HfSnPtSe6 (Cm)

The starting structure is that of PtSe2 (P-3m1), with 1/3 of the Pt replaced by Sn and 1/3 of the Pt replaced by Hf in one ordered arrangement.

Structure relaxed by HSE06+D3 in the program VASP. Relaxed separately: r2SCAN+D3(BJ) (our DFT code) and the machine-learned potential MACE-MPA-0+D3(BJ).

Computing times, on virtual CPUs of a shared AMD EPYC server
Method | k-points | One run
HSE06+D3 (VASP) | 4×4×2 | not given
r2SCAN+D3(BJ) (our DFT code) | 7×7×3 | 2.7 min on 1 CPU
r2SCAN+D3(BJ)-ATM (our DFT code) | 7×7×3 | 83 s on 1 CPU
OFR2 (VASP) | 7×7×3 | not given
HSEsol (VASP) | 4×4×2 | not given
MACE-MPA-0+D3(BJ) | n/a | under 1 s on 1 CPU
One run is the wall time to compute the 9-atom cell from scratch, at fixed geometry with those k-points, plus any analysis of its bands, orbitals and charges, which differs between methods. Semilocal runs correct the energies, forces and stresses of HSE06+D3 (VASP) and HSEsol (VASP) for a coarse k-mesh, and a single run's time leaves them out.

Spin-orbit coupling is left out of the properties listed below, though the crystal holds Pt. HSE06+D3 (VASP): In tests on layered crystals, this functional mostly had a layer's own lattice within 1%, but put the layers 2 to 3% too far apart. The HSE06+D3 k-mesh is coarse, which can put its gap about 0.05 eV off.

Property | Method and value
Band gap (eV) | HSE06+D3 gives 1.58, r2SCAN+D3(BJ) gives 0.99
Formation energy (eV/atom) | r2SCAN+D3(BJ) gives −0.782, MACE-MPA-0+D3(BJ) gives −0.687
Volume per atom (Å³) | HSE06+D3 gives 24.60, r2SCAN+D3(BJ) gives 24.36, MACE-MPA-0+D3(BJ) gives 23.64
Bulk modulus (GPa) | MACE-MPA-0+D3(BJ) gives 38
Shear modulus (GPa) | MACE-MPA-0+D3(BJ) gives 19
Highest TO phonon at Γ (cm⁻¹) | MACE-MPA-0+D3(BJ) gives 212

In HSE06+D3 the gap is indirect. rVV10 in our DFT code disagrees on the band gap, giving 0.43 eV.

At 0 K, rVV10 in our DFT code finds no imaginary vibration at the zone centre.

The crystal is monoclinic (Cm). Its primitive cell in POSCAR format:
HfSnPtSe6
1.0
7.171 -1.8718 -0.1524
7.171 1.8718 -0.1524
-2.3091 0 8.2951
Se Sn Hf Pt
6 1 1 1
Direct
0.8073 0.8073 0.8331
0.5083 0.5083 0.7868
0.4774 0.4774 0.2115
0.1916 0.1916 0.1348
0.1437 0.1437 0.5426
0.8652 0.8652 0.4783
0.9981 0.9981 0.0053
0.6784 0.6784 0.3531
0.3301 0.3301 0.6546